MoAg (Pmma)

MoAg was modelled from MoIr (Pmma) by replacing Ir by Ag.

Structure relaxed by PBEsol in a DFT program. Relaxed separately: the machine-learned potential MACE-MPA-0.

Computing times, on virtual CPUs of a shared Intel Xeon (Granite Rapids) server
Method | k-points | One run
PBEsol | 8×13×8 | 1.7 min on 1 CPU
r2SCAN | 8×13×8 | 82 s on 1 CPU
MACE-MPA-0 | n/a | under 1 s on 1 CPU
One run is the wall time to compute the 4-atom cell from scratch, at fixed geometry with those k-points, plus any analysis of its bands, orbitals and charges, which differs between methods.

A machine-learned potential finds that this structure, once disturbed, distorts and gains at least 52 meV per atom. The plasma energy is the unscreened one, from the bands' slopes on the Fermi surface, which was sampled on a fine grid of its own, and not on the k-mesh. It is not the plasmon's energy, which is shifted by transitions between bands. Among metals that have been measured, Drude fits to optical data mostly come within 10% of such values for simple and noble metals. They are up to about 40% lower for transition metals and their compounds, and lower still for strongly correlated ones. The mean over directions is a root mean square. The product ρλ of resistivity and mean free path follows from the Fermi surface alone, which was sampled on a fine grid of its own, and not on the k-mesh. It assumes one mean free path λ for all electrons, and gives neither ρ nor λ by itself. The smaller it is, the less resistivity a thin film's or wire's surfaces add. As a guide to real films it is rough: among metals that have been measured, fits to resistivity against thickness match it for some, and are larger for most, at times tenfold. The mean over directions is a harmonic one.

{"space_group": "Pmma (No. 51)", "abc_angstrom": [4.586, 2.662, 5.175], "angles": [90, 90, 90], "sites": [["Mo", "2e", 0.75, 0, 0.1315], ["Ag", "2f", 0.25, 0.5, 0.3613]]}

Property | Method and value
Formation energy (eV/atom) | PBEsol gives 0.480, MACE-MPA-0 gives 0.473
Volume per atom (Å³) | PBEsol gives 15.79, MACE-MPA-0 gives 16.61
Drude plasma energy (mean over directions), in eV | PBEsol gives 5.34
Resistivity times mean free path, ρλ (mean over directions), in 10⁻¹⁶ Ω m² | PBEsol gives 8.33

It has no band gap in PBEsol, and the states at the Fermi level are mainly Mo d.

At 0 K, PBEsol finds it unstable, with imaginary vibration at the zone centre (down to 107i cm⁻¹). In PBEsol it is unstable against its elements.